Relaxed structures: Hf2RhZn

The outermost plane of Rh on both faces of a (110) film of Hf2RhZn was replaced by Cu, Ir or Au. The film has 16 atoms in its cell. They relaxed, at the in-plane lattice that an earlier step gave it.

A (110) film of Hf2RhZn, about 9 Å thick, relaxed in PBEsol:
16
Lattice="6.3606 0 0 0 4.6409 0 0 0 19.962" pbc="T T F"
Zn 3.18 0 6.356
Hf 1.531 2.32 6.537
Hf 4.829 2.32 6.537
Rh 0 0 6.701
Hf 1.582 0 8.805
Hf 4.778 0 8.805
Rh 0 2.32 8.814
Zn 3.18 2.32 8.814
Rh 0 0 11.148
Zn 3.18 0 11.148
Hf 1.582 2.32 11.157
Hf 4.778 2.32 11.157
Rh 0 2.32 13.261
Hf 1.531 0 13.425
Hf 4.829 0 13.425
Zn 3.18 2.32 13.606

A (110) film of Hf2RhZn, about 9 Å thick, with Cu for the outermost Rh, relaxed in PBEsol:
16
Lattice="6.3606 0 0 0 4.6409 0 0 0 20.2536" pbc="T T F"
Zn 3.18 0 6.547
Cu 0 0 6.723
Hf 1.567 2.32 6.721
Hf 4.794 2.32 6.721
Rh 0 2.32 8.902
Hf 1.566 0 8.96
Hf 4.795 0 8.96
Zn 3.18 2.32 9.002
Zn 3.18 0 11.252
Hf 1.566 2.32 11.293
Hf 4.795 2.32 11.293
Rh 0 0 11.351
Hf 1.567 0 13.532
Hf 4.794 0 13.532
Cu 0 2.32 13.531
Zn 3.18 2.32 13.707

A (110) film of Hf2RhZn, about 9 Å thick, with Ir for the outermost Rh, relaxed in PBEsol:
16
Lattice="6.3606 0 0 0 4.6409 0 0 0 20.2536" pbc="T T F"
Zn 3.18 0 6.507
Hf 1.517 2.32 6.652
Hf 4.844 2.32 6.652
Ir 0 0 6.849
Zn 3.18 2.32 8.935
Hf 1.587 0 8.951
Hf 4.773 0 8.951
Rh 0 2.32 8.979
Rh 0 0 11.274
Zn 3.18 0 11.319
Hf 1.587 2.32 11.303
Hf 4.773 2.32 11.303
Ir 0 2.32 13.404
Hf 1.517 0 13.601
Hf 4.844 0 13.601
Zn 3.18 2.32 13.747

A (110) film of Hf2RhZn, about 9 Å thick, with Au for the outermost Rh, relaxed in PBEsol:
16
Lattice="6.3606 0 0 0 4.6409 0 0 0 20.2536" pbc="T T F"
Zn 3.18 0 6.362
Au 0 0 6.502
Hf 1.622 2.32 6.746
Hf 4.739 2.32 6.746
Hf 1.57 0 8.936
Hf 4.79 0 8.936
Rh 0 2.32 8.976
Zn 3.18 2.32 9.048
Zn 3.18 0 11.206
Rh 0 0 11.277
Hf 1.57 2.32 11.317
Hf 4.79 2.32 11.317
Hf 1.622 0 13.508
Hf 4.739 0 13.508
Au 0 2.32 13.751
Zn 3.18 2.32 13.892
